Computed properties of HoOH (F-43m)

The starting structure is a calculated one from the Open Quantum Materials Database.

The geometry is from PBEsol (our DFT code, 420 eV cutoff) under symmetry constraints. Values from the machine-learned potential MACE-MPA-0 and r2SCAN (our DFT code) follow a separate relaxation.

Computing times, on virtual CPUs of a shared AMD EPYC server
Method | k-points | One run
PBEsol (our DFT code) | 10×10×10 | 24 s on 1 CPU
r2SCAN (our DFT code) | 10×10×10 | 26 s on 1 CPU
r2SCAN+SOC (VASP) | 10×10×10 | not given
TASK (VASP) | 10×10×10 | not given
ωB97X (VASP) | 5×5×5 | not given
HSE06 (our DFT code) | 3×3×3 | 17 s on 1 CPU
HSE06 (VASP) | 3×3×3 | not given
MACE-MPA-0 | n/a | under 1 s on 1 CPU
One run is the wall time to compute the 3-atom cell from scratch, at fixed geometry with those k-points, plus any analysis of its bands, orbitals and charges, which differs between methods. Semilocal runs correct the energies, forces and stresses of HSE06 (our DFT code) and HSE06 (VASP) for a coarse k-mesh, and a single run's time leaves them out.

PBEsol: Without U the 4f levels lie too near the Fermi level. r2SCAN: Without U the 4f levels lie too near the Fermi level. Bulk HoOH was computed with parallel spins. At its relaxed geometry under PBEsol, the lower of two antiparallel starts ends within 15 meV per magnetic atom, so the true order is left open.

data_HoOH
_symmetry_space_group_name_H-M 'F-43m'
_symmetry_Int_Tables_number 216
_cell_length_a 5.213
_cell_length_b 5.213
_cell_length_c 5.213
_cell_angle_alpha 90
_cell_angle_beta 90
_cell_angle_gamma 90
loop_
_atom_site_label
_atom_site_fract_x
_atom_site_fract_y
_atom_site_fract_z
H1 0.25 0.25 0.75
O1 0.25 0.25 0.25
Ho1 0 0 0

Ho has 4 H at 2.26 and 4 O at 2.26 Å.

At 0 K, PBEsol finds no imaginary vibration at the zone centre.

Property | PBEsol | MACE-MPA-0 | r2SCAN
Formation energy (eV/atom) | −2.228 | −2.436 | −2.543
Bulk modulus (GPa) | 91 | 139 | 136
Shear modulus (GPa) | 77 | 72 | 79

In VASP, PBEsol gives a bulk modulus of 135 GPa.

The measured lattice constant a is 5.2755 Å (quoted by Zapp et al., 2021; one of 2 reports), while PBEsol gives 5.213 Å.